Relaxed structures: V4AlC3

The amount of B in V4AlC3 was varied, by putting it in place of one C atom (site 2 of 2) in cells of 48 and 16 atoms. In each cell the atoms and the lattice relaxed.

V4AlC3 (P63/mmc), relaxed in LDA (Quantum ESPRESSO):
{"group": "P6_3/mmc", "cell": {"a": 2.87, "c": 22.381}, "sites": [["Al", "2c", "1/3", "2/3", 0.25], ["C", "2a", 0, 0, 0], ["C", "4f", "1/3", "2/3", 0.6078], ["V", "4e", 0, 0, 0.1548], ["V", "4f", "1/3", "2/3", 0.0545]]}

B substituting for C (site 2 of 2) in V4AlC3 (P63/mmc), 5.56% B, relaxed in PBE (VASP):
{"group": "P-31m", "cell": {"a": 5.061, "c": 22.803}, "sites": [["Al", "6k", 0, 0.333, 0.2496], ["B", "1b", 0, 0, 0.5], ["C", "1a", 0, 0, 0], ["C", "2c", "1/3", "2/3", 0], ["C", "2d", "1/3", "2/3", 0.5], ["C", "6k", 0, 0.3324, 0.6082], ["C", "6k", 0, 0.3334, 0.8925], ["V", "2e", 0, 0, 0.1542], ["V", "2e", 0, 0, 0.3446], ["V", "4h", "1/3", "2/3", 0.1542], ["V", "4h", "1/3", "2/3", 0.3444], ["V", "6k", 0, 0.3333, 0.0543], ["V", "6k", 0, 0.3389, 0.445]]}

B substituting for C (site 2 of 2) in V4AlC3 (P63/mmc), 16.7% B, relaxed in PBE (VASP):
16
Lattice="-1.4635 2.5348 0 -1.4635 -2.5348 0 0 0 22.8697" pbc="T T T"
C 0 0 0
V -1.463 -0.845 1.238
C -1.463 0.845 2.451
V 0 0 3.513
Al -1.463 -0.845 5.685
V 0 0 7.831
C -1.463 0.845 8.927
V -1.463 -0.845 10.14
B 0 0 11.435
V -1.463 0.845 12.73
C -1.463 -0.845 13.943
V 0 0 15.038
Al -1.463 0.845 17.184
V 0 0 19.357
C -1.463 -0.845 20.419
V -1.463 0.845 21.632

B substituting for C (site 2 of 2) in V4AlC3 (P63/mmc), 16.7% B, relaxed in LDA (Quantum ESPRESSO):
16
Lattice="-1.4383 2.4913 0 -1.4383 -2.4913 0 0 0 22.4654" pbc="T T T"
C 0 0 0
V -1.438 -0.83 1.218
C -1.438 0.83 2.409
V 0 0 3.457
Al -1.438 -0.83 5.585
V 0 0 7.686
C -1.438 0.83 8.768
V -1.438 -0.83 9.955
B 0 0 11.233
V -1.438 0.83 12.51
C -1.438 -0.83 13.697
V 0 0 14.779
Al -1.438 0.83 16.88
V 0 0 19.008
C -1.438 -0.83 20.056
V -1.438 0.83 21.247
